Relaxed structures: SrTiO3

One point defect at a time was put into SrTiO3: Sr vacancy; Li interstitial. The perfect cell has 40 atoms. Its lattice was held, and the atoms relaxed.

A neutral Sr vacancy in SrTiO3 (Pm-3m), 40-atom cell, spin-polarized, relaxed in PBEsol (VASP):
{"group": "Pm-3m", "cell": {"a": 7.792}, "sites": [["O", "12i", 0, 0.2572, 0.2572], ["O", "12j", 0.2513, 0.2513, 0.5], ["Sr", "1b", 0.5, 0.5, 0.5], ["Sr", "3c", 0, 0.5, 0.5], ["Sr", "3d", 0, 0, 0.5], ["Ti", "8g", 0.247, 0.247, 0.247]]}

A neutral Li interstitial in SrTiO3 (Pm-3m), 40-atom cell, relaxed in PBEsol (VASP):
{"group": "P4/mmm", "cell": {"a": 7.792, "c": 7.792}, "sites": [["Li", "1c", 0.5, 0.5, 0], ["O", "4l", 0, 0.2526, 0], ["O", "4m", 0, 0.2493, 0.5], ["O", "4n", 0.257, 0.5, 0], ["O", "4o", 0.2501, 0.5, 0.5], ["O", "8r", 0.2495, 0.2495, 0.2505], ["Sr", "2g", 0, 0, 0.2477], ["Sr", "2h", 0.5, 0.5, 0.2932], ["Sr", "4i", 0, 0.5, 0.2501], ["Ti", "4j", 0.2492, 0.2492, 0], ["Ti", "4k", 0.2462, 0.2462, 0.5]]}
